Relaxed structures: BaMg3

Films of BaMg3 with (110) faces were cut to different thicknesses. Each has the bulk's composition, and bare surfaces. The in-plane lattice was held at the bulk's, and all atoms relaxed.

BaMg3 (Fm-3m), relaxed in r2SCAN:
{"group": "Fm-3m", "cell": {"a": 7.873}, "sites": [["Ba", "4a", 0, 0, 0], ["Mg", "4b", 0, 0, 0.5], ["Mg", "8c", 0.25, 0.25, 0.25]]}

BaMg3 (Fm-3m), relaxed in PBEsol:
{"group": "Fm-3m", "cell": {"a": 7.762}, "sites": [["Ba", "4a", 0, 0, 0], ["Mg", "4b", 0, 0, 0.5], ["Mg", "8c", 0.25, 0.25, 0.25]]}

The (110) surface of BaMg3 (Fm-3m), 5.5 Å film, relaxed in r2SCAN:
8
Lattice="5.5676 0 0 0 7.8737 0 0 0 15.7441" pbc="T T F"
Ba 2.784 3.937 5.676
Mg 0 1.578 6.835
Mg 0 6.296 6.835
Mg 2.784 0 6.985
Mg 0 3.937 8.759
Mg 2.784 2.359 8.909
Mg 2.784 5.515 8.909
Ba 0 0 10.068

The (110) surface of BaMg3 (Fm-3m), 5.5 Å film, relaxed in PBEsol:
8
Lattice="5.4883 0 0 0 7.7617 0 0 0 15.7441" pbc="T T F"
Ba 2.744 3.881 5.728
Mg 0 1.583 6.831
Mg 0 6.178 6.831
Mg 2.744 0 6.906
Mg 0 3.881 8.838
Mg 2.744 2.297 8.913
Mg 2.744 5.464 8.913
Ba 0 0 10.016

The (110) surface of BaMg3 (Fm-3m), 11.0 Å film, relaxed in r2SCAN:
16
Lattice="5.5676 0 0 0 7.8737 0 0 0 21.2324" pbc="T T F"
Ba 2.784 3.937 5.078
Mg 2.784 0 5.955
Mg 0 1.59 6.398
Mg 0 6.284 6.398
Mg 2.784 2.145 8.149
Mg 2.784 5.729 8.149
Mg 0 3.937 8.462
Ba 0 0 9.854
Ba 2.784 3.937 11.379
Mg 2.784 0 12.77
Mg 0 1.792 13.083
Mg 0 6.081 13.083
Mg 2.784 2.347 14.835
Mg 2.784 5.527 14.835
Mg 0 3.937 15.277
Ba 0 0 16.154

The (110) surface of BaMg3 (Fm-3m), 11.0 Å film, relaxed in PBEsol:
16
Lattice="5.4883 0 0 0 7.7617 0 0 0 21.2324" pbc="T T F"
Ba 2.744 3.881 5.375
Mg 2.744 0 6.089
Mg 0 1.603 6.522
Mg 0 6.158 6.522
Mg 2.744 2.042 8.375
Mg 2.744 5.719 8.375
Mg 0 3.881 8.719
Ba 0 0 9.807
Ba 2.744 3.881 11.426
Mg 2.744 0 12.513
Mg 0 1.839 12.858
Mg 0 5.923 12.858
Mg 2.744 2.277 14.711
Mg 2.744 5.484 14.711
Mg 0 3.881 15.144
Ba 0 0 15.858

The (110) surface of BaMg3 (Fm-3m), 16.5 Å film, relaxed in r2SCAN:
24
Lattice="5.5676 0 0 0 7.8737 0 0 0 26.7207" pbc="T T F"
Ba 2.784 3.937 5.698
Mg 0 1.858 6.582
Mg 0 6.016 6.582
Mg 2.784 0 6.71
Mg 2.784 2.213 8.835
Mg 2.784 5.661 8.835
Mg 0 3.937 9.17
Ba 0 0 9.335
Ba 2.784 3.937 11.834
Mg 2.784 0 11.929
Mg 0 1.992 12.147
Mg 0 5.881 12.147
Mg 2.784 1.944 14.573
Mg 2.784 5.929 14.573
Mg 0 3.937 14.792
Ba 0 0 14.886
Ba 2.784 3.937 17.386
Mg 2.784 0 17.55
Mg 0 1.724 17.886
Mg 0 6.149 17.886
Mg 0 3.937 20.011
Mg 2.784 2.079 20.139
Mg 2.784 5.795 20.139
Ba 0 0 21.023

The (110) surface of BaMg3 (Fm-3m), 16.5 Å film, relaxed in PBEsol:
24
Lattice="5.4883 0 0 0 7.7617 0 0 0 26.7207" pbc="T T F"
Ba 2.744 3.881 5.891
Mg 0 1.842 6.665
Mg 0 5.92 6.665
Mg 2.744 0 6.8
Mg 2.744 2.154 8.982
Mg 2.744 5.607 8.982
Mg 0 3.881 9.269
Ba 0 0 9.366
Mg 2.744 0 11.921
Ba 2.744 3.881 11.899
Mg 0 1.969 12.116
Mg 0 5.793 12.116
Mg 2.744 1.912 14.605
Mg 2.744 5.85 14.605
Ba 0 0 14.822
Mg 0 3.881 14.8
Ba 2.744 3.881 17.355
Mg 2.744 0 17.452
Mg 0 1.726 17.739
Mg 0 6.035 17.739
Mg 0 3.881 19.921
Mg 2.744 2.039 20.056
Mg 2.744 5.723 20.056
Ba 0 0 20.83

The (110) surface of BaMg3 (Fm-3m), 22.0 Å film, relaxed in r2SCAN:
32
Lattice="5.5676 0 0 0 7.8737 0 0 0 32.209" pbc="T T F"
Ba 2.784 3.937 5.689
Mg 0 1.874 6.566
Mg 0 5.999 6.566
Mg 2.784 0 6.704
Mg 2.784 2.208 8.836
Mg 2.784 5.666 8.836
Mg 0 3.937 9.16
Ba 0 0 9.293
Ba 2.784 3.937 11.823
Mg 2.784 0 11.896
Mg 0 2.008 12.085
Mg 0 5.865 12.085
Mg 2.784 1.971 14.6
Mg 2.784 5.903 14.6
Mg 0 3.937 14.743
Ba 0 0 14.798
Ba 2.784 3.937 17.411
Mg 2.784 0 17.466
Mg 0 1.966 17.609
Mg 0 5.907 17.609
Mg 2.784 1.928 20.124
Mg 2.784 5.945 20.124
Mg 0 3.937 20.313
Ba 0 0 20.386
Ba 2.784 3.937 22.916
Mg 2.784 0 23.049
Mg 0 1.729 23.373
Mg 0 6.144 23.373
Mg 0 3.937 25.505
Mg 2.784 2.063 25.643
Mg 2.784 5.811 25.643
Ba 0 0 26.52

The (110) surface of BaMg3 (Fm-3m), 22.0 Å film, relaxed in PBEsol:
32
Lattice="5.4883 0 0 0 7.7617 0 0 0 32.209" pbc="T T F"
Ba 2.744 3.881 5.9
Mg 0 1.842 6.672
Mg 0 5.92 6.672
Mg 2.744 0 6.826
Mg 2.744 2.155 9.006
Mg 2.744 5.607 9.006
Mg 0 3.881 9.272
Ba 0 0 9.358
Mg 2.744 0 11.918
Ba 2.744 3.881 11.918
Mg 0 1.972 12.096
Mg 0 5.79 12.096
Mg 2.744 1.934 14.654
Mg 2.744 5.828 14.654
Ba 0 0 14.792
Mg 0 3.881 14.756
Ba 2.744 3.881 17.417
Mg 2.744 0 17.453
Mg 0 1.947 17.555
Mg 0 5.815 17.555
Mg 2.744 1.909 20.113
Mg 2.744 5.853 20.113
Ba 0 0 20.291
Mg 0 3.881 20.291
Mg 2.744 0 22.937
Ba 2.744 3.881 22.851
Mg 0 1.726 23.204
Mg 0 6.036 23.204
Mg 0 3.881 25.383
Mg 2.744 2.039 25.537
Mg 2.744 5.722 25.537
Ba 0 0 26.309
